Na2Li2OSe (R-3m)

This crystal was derived from Na2Li2OTe (R-3m; itself made from Li2O by substitution) by replacing Te by Se.

Method
VASP relaxed the cell in PBEsol, with PBE PAW potentials (Li_sv, O, Na_pv, Se), a 520 eV cutoff, Gaussian smearing of 0.02 eV. That geometry also served for the hybrid HSE06@PBE (GPAW) and r2SCAN+D3(BJ) (GPAW). A copy was also relaxed with the machine-learned potential MACE-MPA-0.

Computing times, on virtual CPUs of a shared server
Method | k-points | One run
PBEsol (VASP) | 6×6×6 | not given
r2SCAN+D3(BJ) (GPAW) | 6×6×6 | 9.3 min on 2 CPUs
HSE06@PBE (GPAW) | 4×4×4 | 3.9 min on 2 CPUs
MACE-MPA-0 | n/a | under 1 s on 1 CPU
One run is the wall time to compute the 6-atom cell from scratch, at fixed geometry with those k-points, plus any analysis of its bands, orbitals and charges, which differs between methods.

A machine-learned potential finds that this structure, once disturbed, distorts and gains at least 190 meV per atom.

Properties
Property | Method and value
Band gap (eV) | PBEsol gives 1.26, HSE06@PBE gives 2.18, r2SCAN+D3(BJ) gives 1.84
Formation energy (eV/atom) | PBEsol gives −1.072, MACE-MPA-0 gives −1.096
Volume per atom (Å³) | PBEsol gives 17.39, MACE-MPA-0 gives 18.55
Harmonic-mean electron mass (m_e) | PBEsol gives 0.314
Highest TO phonon at Γ (cm⁻¹) | PBEsol gives 430, MACE-MPA-0 gives 406

In PBEsol the gap is direct; the valence edge is mainly Se p; the conduction edge is mainly Li s, O s and Se s.

Stability
At 0 K, PBEsol finds it unstable, with imaginary vibration at the zone centre (down to 245i cm⁻¹).

Structure
{"space_group": "R-3m (No. 166, hexagonal axes)", "abc_angstrom": [4.22, 4.22, 20.297], "angles": [90, 90, 120], "sites": [["Li", "6c", 0, 0, 0.3642], ["O", "3a", 0, 0, 0], ["Na", "6c", 0, 0, 0.1096], ["Se", "3b", 0, 0, 0.5]]}